Relaxed structures: V2PtGa

In V2PtGa, every Pt atom was replaced by Rh, Pd or Ag. Each began in the structure of V2PtGa, and the atoms and the lattice relaxed within its symmetry.

V2PtGa (P4/mmm), relaxed in PBEsol (our DFT code):
{"group": "P4/mmm", "cell": {"a": 3.661, "c": 4.078}, "sites": [["Ga", "1c", 0.5, 0.5, 0], ["Pt", "1a", 0, 0, 0], ["V", "2e", 0, 0.5, 0.5]]}

V2PtGa (P4/mmm), relaxed in MS-PBEl (VASP):
{"group": "P4/mmm", "cell": {"a": 3.711, "c": 4.036}, "sites": [["Ga", "1c", 0.5, 0.5, 0], ["Pt", "1a", 0, 0, 0], ["V", "2e", 0, 0.5, 0.5]]}

V2PtGa (P4/mmm), relaxed in r2SCAN+SOC (our DFT code):
{"group": "P4/mmm", "cell": {"a": 3.694, "c": 4.068}, "sites": [["Ga", "1c", 0.5, 0.5, 0], ["Pt", "1a", 0, 0, 0], ["V", "2e", 0, 0.5, 0.5]]}

V2RhGa (P4/mmm), relaxed in PBEsol (our DFT code):
{"group": "P4/mmm", "cell": {"a": 3.601, "c": 4.082}, "sites": [["Ga", "1c", 0.5, 0.5, 0], ["Rh", "1a", 0, 0, 0], ["V", "2e", 0, 0.5, 0.5]]}

V2RhGa (P4/mmm), relaxed in MS-PBEl (VASP):
{"group": "P4/mmm", "cell": {"a": 3.655, "c": 4.044}, "sites": [["Ga", "1c", 0.5, 0.5, 0], ["Rh", "1a", 0, 0, 0], ["V", "2e", 0, 0.5, 0.5]]}

V2RhGa (P4/mmm), relaxed in r2SCAN+SOC (our DFT code):
{"group": "P4/mmm", "cell": {"a": 3.63, "c": 4.088}, "sites": [["Ga", "1c", 0.5, 0.5, 0], ["Rh", "1a", 0, 0, 0], ["V", "2e", 0, 0.5, 0.5]]}

V2PdGa (P4/mmm), relaxed in PBEsol (our DFT code):
{"group": "P4/mmm", "cell": {"a": 3.586, "c": 4.207}, "sites": [["Ga", "1c", 0.5, 0.5, 0], ["Pd", "1a", 0, 0, 0], ["V", "2e", 0, 0.5, 0.5]]}

V2PdGa (P4/mmm), relaxed in MS-PBEl (VASP):
{"group": "P4/mmm", "cell": {"a": 3.619, "c": 4.229}, "sites": [["Ga", "1c", 0.5, 0.5, 0], ["Pd", "1a", 0, 0, 0], ["V", "2e", 0, 0.5, 0.5]]}

V2PdGa (P4/mmm), relaxed in r2SCAN+SOC (our DFT code):
{"group": "P4/mmm", "cell": {"a": 3.612, "c": 4.223}, "sites": [["Ga", "1c", 0.5, 0.5, 0], ["Pd", "1a", 0, 0, 0], ["V", "2e", 0, 0.5, 0.5]]}

V2AgGa (P4/mmm), relaxed in PBEsol (our DFT code):
{"group": "P4/mmm", "cell": {"a": 3.673, "c": 4.185}, "sites": [["Ag", "1a", 0, 0, 0], ["Ga", "1c", 0.5, 0.5, 0], ["V", "2e", 0, 0.5, 0.5]]}

V2AgGa (P4/mmm), relaxed in MS-PBEl (VASP):
{"group": "P4/mmm", "cell": {"a": 3.706, "c": 4.212}, "sites": [["Ag", "1a", 0, 0, 0], ["Ga", "1c", 0.5, 0.5, 0], ["V", "2e", 0, 0.5, 0.5]]}

V2AgGa (P4/mmm), relaxed in r2SCAN+SOC (our DFT code):
{"group": "P4/mmm", "cell": {"a": 3.699, "c": 4.209}, "sites": [["Ag", "1a", 0, 0, 0], ["Ga", "1c", 0.5, 0.5, 0], ["V", "2e", 0, 0.5, 0.5]]}
